Relaxed structures: Al5P4Sb

One point defect at a time was put into Al5P4Sb: Al vacancy (site 3 of 5); P vacancy (site 3 of 4). The perfect cell has 50 atoms. Its lattice was held, and the atoms relaxed.

Al5P4Sb (Cm), relaxed in r2SCAN+D3(BJ)-ATM:
{"group": "Cm", "cell": {"a": 13.106, "b": 3.956, "c": 9.688, "beta": 119.55}, "sites": [["Al", "2a", 0.1161, 0.5, 0.4277], ["Al", "2a", 0.2032, 0, 0.8052], ["Al", "2a", 0.2826, 0.5, 0.196], ["Al", "2a", 0.4033, 0, 0.5963], ["Al", "2a", 0.4952, 0.5, 0.9758], ["P", "2a", 0.1053, 0.5, 0.6641], ["P", "2a", 0.1949, 0, 0.0453], ["P", "2a", 0.3054, 0.5, 0.4549], ["P", "2a", 0.3959, 0, 0.8365], ["Sb", "2a", 0.4982, 0.5, 0.2482]]}

A neutral Al vacancy (site 3 of 5) in Al5P4Sb (Cm), 50-atom cell, spin-polarized, relaxed in HSE06:
49
Lattice="4.7837 0 -8.4549 -8.3563 0 -8.4463 -6.57 9.9158 0.0043" pbc="T T T"
P -7.728 5.954 -16.489
Al -7.262 7.95 -15.229
Sb -4.745 4.048 -14.775
Al -4.011 1.983 -13.326
Al -10.636 7.73 -13.33
P -1.642 1.983 -13.098
P -8.279 7.925 -13.069
P -8.276 3.948 -12.993
Al -1.072 0.009 -11.877
Al -7.613 1.983 -11.822
Al -7.677 5.961 -11.836
P 1.243 0.035 -11.277
P -5.273 1.983 -11.299
P -5.327 6.005 -11.326
P -11.897 7.877 -11.321
Al -4.684 4.011 -10.176
Al -11.254 9.871 -10.172
Al -11.272 5.92 -10.088
Al -4.702 7.963 -10.092
Al 1.721 1.983 -9.996
P -2.324 3.993 -9.85
P -8.886 5.962 -9.774
P -2.316 7.921 -9.778
P -8.894 9.889 -9.846
Al -1.896 1.983 -8.652
Al -8.291 3.934 -8.631
Al -1.684 5.928 -8.594
Al -8.254 7.954 -8.59
P -5.95 3.992 -8.145
P -12.52 9.89 -8.14
P 0.41 1.983 -7.952
P -5.942 7.928 -8.039
Sb -4.844 1.983 -6.946
Al -5.476 5.933 -6.778
Al 1.005 -0.001 -6.734
Al 1.005 3.967 -6.734
Sb -2.911 5.544 -6.275
Sb -9.481 8.338 -6.271
Sb -2.959 9.834 -6.324
Al -8.85 6.152 -4.88
Al -2.242 0.617 -4.777
Al -2.242 3.349 -4.777
P -6.493 5.957 -4.618
P 0.08 0.018 -4.547
Al -5.856 3.957 -3.422
Al -5.891 7.921 -3.386
P -3.541 3.931 -2.822
P -0.615 1.983 -1.367
Al 0.065 0.032 -0.185

A neutral Al vacancy (site 3 of 5) in Al5P4Sb (Cm), 50-atom cell, spin-polarized, relaxed in PBEsol:
49
Lattice="4.7784 0 -8.4422 -8.3423 0 -8.431 -6.5603 9.9079 0.0056" pbc="T T T"
P -7.711 5.947 -16.461
Al -7.255 7.945 -15.206
Sb -4.737 4.045 -14.751
Al -3.991 1.982 -13.298
Al -10.62 7.719 -13.304
P -1.617 1.982 -13.089
P -8.271 3.947 -12.97
P -8.266 7.922 -13.045
Al -1.065 0.014 -11.86
Al -7.598 1.982 -11.804
Al -7.666 5.959 -11.817
P 1.245 0.033 -11.259
P -5.26 1.982 -11.276
P -5.321 6.001 -11.304
P -11.881 7.87 -11.298
Al -4.675 4.01 -10.156
Al -11.235 9.861 -10.15
Al -11.25 5.915 -10.068
Al -4.69 7.956 -10.073
Al 1.71 1.982 -9.975
P -2.317 3.986 -9.833
P -8.868 5.954 -9.755
P -2.308 7.917 -9.761
P -8.878 9.885 -9.828
Al -1.917 1.982 -8.612
Al -8.271 3.923 -8.619
Al -1.677 5.924 -8.586
Al -8.237 7.947 -8.58
P -5.933 3.985 -8.127
P -12.493 9.886 -8.121
P -5.929 7.924 -8.024
P 0.393 1.982 -7.934
Sb -4.775 1.982 -6.93
Al -5.474 5.927 -6.77
Al 0.998 0.002 -6.722
Al 0.998 3.962 -6.722
Sb -2.907 5.532 -6.268
Sb -9.468 8.339 -6.262
Sb -2.955 9.826 -6.315
Al -8.838 6.152 -4.868
Al -2.248 0.621 -4.776
Al -2.248 3.342 -4.776
P -6.484 5.949 -4.608
P 0.072 0.017 -4.539
Al -5.843 3.95 -3.418
Al -5.884 7.912 -3.381
P -3.533 3.93 -2.817
P -0.625 1.982 -1.374
Al 0.072 0.04 -0.188

A neutral Al vacancy (site 3 of 5) in Al5P4Sb (Cm), 50-atom cell, spin-polarized, relaxed in r2SCAN:
49
Lattice="4.7885 0 -8.4621 -8.3635 0 -8.4528 -6.576 9.9232 0.0046" pbc="T T T"
P -7.736 5.956 -16.503
Al -7.269 7.952 -15.242
Sb -4.747 4.05 -14.788
Al -4.013 1.985 -13.336
Al -10.644 7.74 -13.339
P -1.647 1.985 -13.094
P -8.285 7.93 -13.079
P -8.282 3.948 -13.005
Al -1.073 0.006 -11.883
Al -7.618 1.985 -11.828
Al -7.685 5.964 -11.846
P 1.245 0.036 -11.284
P -5.277 1.985 -11.308
P -5.333 6.01 -11.336
P -11.909 7.883 -11.331
Al -4.69 4.016 -10.186
Al -11.266 9.877 -10.181
Al -11.284 5.924 -10.096
Al -4.708 7.968 -10.101
Al 1.729 1.985 -10.004
P -2.328 3.996 -9.858
P -8.904 9.897 -9.854
P -8.896 5.967 -9.783
P -2.32 7.926 -9.788
Al -1.889 1.985 -8.662
Al -8.296 3.94 -8.639
Al -1.685 5.932 -8.603
Al -8.261 7.961 -8.599
P -5.957 4.003 -8.155
P -12.533 9.89 -8.15
P 0.416 1.985 -7.961
P -5.948 7.936 -8.046
Sb -4.845 1.985 -6.946
Al -5.482 5.94 -6.785
Al 1.008 0 -6.74
Al 1.008 3.969 -6.74
Sb -2.914 5.556 -6.281
Sb -9.49 8.336 -6.276
Sb -2.96 9.843 -6.33
Al -8.856 6.152 -4.881
Al -2.245 0.613 -4.781
Al -2.245 3.357 -4.781
P 0.081 0.021 -4.552
P -6.498 5.963 -4.622
Al -5.862 3.963 -3.421
Al -5.898 7.929 -3.389
P -3.544 3.933 -2.822
P -0.611 1.985 -1.364
Al 0.067 0.029 -0.186

A neutral Al vacancy (site 3 of 5) in Al5P4Sb (Cm), 50-atom cell, spin-polarized, relaxed in r2SCAN+D3(BJ)-ATM:
49
Lattice="4.7723 0 -8.4314 -8.3334 0 -8.4212 -6.5528 9.8906 0.0051" pbc="T T T"
P -7.706 5.937 -16.442
Al -7.244 7.927 -15.187
Sb -4.731 4.037 -14.733
Al -3.995 1.978 -13.287
Al -10.606 7.712 -13.29
P -1.634 1.978 -13.054
P -8.254 3.937 -12.955
P -8.255 7.905 -13.03
Al -1.067 0.008 -11.84
Al -7.591 1.978 -11.784
Al -7.657 5.946 -11.802
P -5.257 1.978 -11.266
P -5.314 5.991 -11.294
P -11.867 7.856 -11.288
P 1.242 0.036 -11.244
Al -4.673 4.004 -10.148
Al -11.242 5.904 -10.059
Al -4.689 7.943 -10.064
Al -11.226 9.843 -10.143
Al 1.719 1.978 -9.964
P -2.319 3.982 -9.822
P -2.31 7.901 -9.751
P -8.872 9.865 -9.817
P -8.863 5.946 -9.745
Al -1.895 1.978 -8.62
Al -8.265 3.925 -8.606
Al -1.678 5.913 -8.573
Al -8.231 7.934 -8.568
P -5.933 3.986 -8.122
P -12.486 9.861 -8.117
P -5.925 7.91 -8.016
P 0.407 1.978 -7.927
Sb -4.807 1.978 -6.922
Al -5.463 5.92 -6.761
Al 1.003 0 -6.714
Al 1.003 3.956 -6.714
Sb -2.903 5.534 -6.259
Sb -9.456 8.313 -6.254
Sb -2.95 9.81 -6.307
Al -8.825 6.135 -4.863
Al -2.239 0.613 -4.768
Al -2.239 3.343 -4.768
P -6.474 5.942 -4.604
P 0.08 0.019 -4.534
Al -5.84 3.948 -3.409
Al -5.877 7.901 -3.376
P -3.531 3.92 -2.813
P -0.613 1.978 -1.36
Al 0.068 0.031 -0.185

A neutral P vacancy (site 3 of 4) in Al5P4Sb (Cm), 50-atom cell, spin-polarized, relaxed in HSE06:
49
Lattice="4.7837 0 -8.4549 -8.3563 0 -8.4463 -6.57 9.9158 0.0043" pbc="T T T"
Al -7.606 8 -15.385
Sb -4.731 0 -14.775
Sb -4.775 3.965 -14.794
Al -4.088 1.99 -13.258
Al -4.148 6.002 -13.325
Al -10.658 7.926 -13.254
P -1.734 1.983 -13.074
P -8.304 7.932 -13.07
P -8.344 3.932 -13.043
Al -1.086 0 -11.899
Al -7.699 5.945 -11.87
P 1.242 0 -11.303
P -5.405 2.016 -11.257
P -5.353 5.988 -11.285
P -11.975 7.9 -11.253
Al -4.599 0 -10.392
Al 1.889 1.946 -10.064
Al -4.751 4.014 -10.073
Al -11.321 5.902 -10.069
Al -4.681 7.969 -10.06
P -2.324 0 -9.839
P -2.375 3.972 -9.841
P -8.945 5.944 -9.837
P -8.845 1.881 -9.706
P -2.275 8.035 -9.711
Al -8.295 3.957 -8.664
Al -1.725 5.959 -8.668
Al -1.748 2.004 -8.636
Al -8.318 7.911 -8.632
Al -7.793 0 -8.345
P 0.555 1.966 -8.068
P -6.018 4.029 -8.061
P 0.552 5.887 -8.065
P -6.015 7.95 -8.064
Al -5.82 1.916 -6.934
Al 1.022 0 -6.799
Al 0.994 3.927 -6.77
Al -5.576 5.989 -6.766
Sb -3.167 1.946 -6.423
Sb -9.737 7.97 -6.419
Sb -2.988 5.951 -6.343
Al -2.338 0 -4.9
Al -2.361 3.914 -4.875
P 0.032 0 -4.625
P -6.558 5.984 -4.593
Al 0.6 1.959 -3.366
Al -5.913 3.971 -3.42
Al -5.97 7.957 -3.361
P -3.567 3.928 -2.834

A neutral P vacancy (site 3 of 4) in Al5P4Sb (Cm), 50-atom cell, spin-polarized, relaxed in PBEsol:
49
Lattice="4.7784 0 -8.4422 -8.3423 0 -8.431 -6.5603 9.9079 0.0056" pbc="T T T"
Al -7.618 8.022 -15.385
Sb -4.709 0 -14.767
Sb -4.757 3.955 -14.767
Al -4.14 6 -13.299
Al -4.074 1.975 -13.214
Al -10.635 7.933 -13.208
P -1.72 1.978 -13.062
P -8.28 7.93 -13.057
P -8.328 3.927 -13.02
Al -1.085 0 -11.878
Al -7.682 5.942 -11.857
P 1.242 0 -11.282
P -5.344 5.989 -11.261
P -5.401 2.013 -11.225
P -11.961 7.895 -11.219
Al -4.633 0 -10.293
Al -4.741 4.012 -10.056
Al -11.302 5.896 -10.051
Al 1.894 1.942 -10.046
Al -4.667 7.966 -10.04
P -2.329 0 -9.824
P -2.368 3.969 -9.832
P -8.928 5.939 -9.826
P -8.825 1.868 -9.685
P -2.264 8.04 -9.691
Al -8.275 3.952 -8.657
Al -1.715 5.956 -8.663
Al -1.743 2 -8.628
Al -8.304 7.908 -8.622
Al -7.749 0 -8.343
P 0.557 1.967 -8.056
P -6.003 7.941 -8.051
P -6 4.02 -8.043
P 0.56 5.888 -8.048
Al -5.836 1.885 -6.948
Al 1.022 0 -6.793
Al 0.996 3.925 -6.758
Al -5.564 5.983 -6.753
Sb -3.183 1.943 -6.424
Sb -9.744 7.965 -6.418
Sb -2.975 5.953 -6.33
Al -2.332 0 -4.893
Al -2.358 3.908 -4.862
P 0.039 0 -4.621
P -6.546 5.981 -4.584
Al 0.601 1.957 -3.361
Al -5.9 3.966 -3.421
Al -5.959 7.951 -3.356
P -3.562 3.919 -2.824

A neutral P vacancy (site 3 of 4) in Al5P4Sb (Cm), 50-atom cell, spin-polarized, relaxed in r2SCAN:
49
Lattice="4.7885 0 -8.4621 -8.3635 0 -8.4528 -6.576 9.9232 0.0046" pbc="T T T"
Al -7.595 7.993 -15.392
Sb -4.729 0 -14.795
Sb -4.78 3.965 -14.804
Al -4.09 1.987 -13.267
Al -4.147 6.002 -13.334
Al -10.666 7.936 -13.262
P -1.735 1.985 -13.085
P -8.349 3.937 -13.055
P -8.311 7.938 -13.08
Al -1.095 0 -11.903
Al -7.705 5.95 -11.878
P 1.239 0 -11.312
P -5.407 2.014 -11.267
P -5.358 5.993 -11.295
P -11.983 7.91 -11.263
Al -4.642 0 -10.34
Al 1.888 1.948 -10.074
Al -4.757 4.015 -10.086
Al -11.333 5.909 -10.081
Al -4.688 7.975 -10.07
P -2.343 0 -9.846
P -2.378 3.973 -9.849
P -8.954 5.95 -9.844
P -8.855 1.889 -9.722
P -2.279 8.034 -9.727
Al -8.305 3.962 -8.67
Al -1.729 5.961 -8.674
Al -1.747 2.002 -8.648
Al -8.323 7.922 -8.643
Al -7.802 0 -8.373
P 0.556 1.967 -8.076
P -6.024 4.035 -8.07
P 0.552 5.888 -8.075
P -6.02 7.956 -8.071
Al -5.808 1.93 -6.935
Al 1.025 0 -6.807
Al 0.994 3.93 -6.779
Al -5.582 5.993 -6.774
Sb -3.157 1.95 -6.426
Sb -9.733 7.973 -6.422
Sb -2.993 5.958 -6.346
Al -2.338 0 -4.9
Al -2.359 3.921 -4.876
P 0.036 0 -4.629
P -6.561 5.986 -4.598
Al 0.606 1.964 -3.372
Al -5.918 3.973 -3.421
Al -5.97 7.96 -3.367
P -3.57 3.931 -2.838

A neutral P vacancy (site 3 of 4) in Al5P4Sb (Cm), 50-atom cell, spin-polarized, relaxed in r2SCAN+D3(BJ)-ATM:
49
Lattice="4.7723 0 -8.4314 -8.3334 0 -8.4212 -6.5528 9.8906 0.0051" pbc="T T T"
Al -7.568 7.973 -15.343
Sb -4.704 0 -14.746
Sb -4.762 3.949 -14.748
Al -4.133 5.983 -13.285
Al -4.075 1.977 -13.212
Al -10.627 7.914 -13.207
P -1.725 1.977 -13.041
P -8.319 3.924 -13.007
P -8.278 7.914 -13.036
Al -1.093 0 -11.859
Al -7.676 5.931 -11.837
P 1.234 0 -11.27
P -5.338 5.975 -11.252
P -5.389 2.004 -11.22
P -11.942 7.886 -11.215
Al -4.647 0 -10.263
Al 1.884 1.94 -10.037
Al -4.741 4.002 -10.049
Al -11.293 5.889 -10.044
Al -4.669 7.95 -10.032
P -2.341 0 -9.809
P -2.369 3.96 -9.815
P -8.922 5.931 -9.81
P -8.822 1.879 -9.685
P -2.269 8.012 -9.69
Al -1.74 1.994 -8.619
Al -8.275 3.949 -8.639
Al -1.723 5.942 -8.644
Al -8.293 7.897 -8.614
Al -7.761 0 -8.349
P 0.555 1.961 -8.047
P -6.002 4.02 -8.04
P 0.551 5.87 -8.045
P -5.998 7.93 -8.042
Al -5.788 1.917 -6.917
Al 1.026 0 -6.785
Al 0.991 3.917 -6.753
Al -5.562 5.973 -6.748
Sb -3.148 1.943 -6.405
Sb -9.701 7.948 -6.4
Sb -2.981 5.941 -6.322
Al -2.328 0 -4.882
Al -2.352 3.908 -4.859
P 0.039 0 -4.614
P -6.538 5.966 -4.58
Al 0.605 1.958 -3.36
Al -5.895 3.959 -3.411
Al -5.948 7.933 -3.355
P -3.557 3.916 -2.826
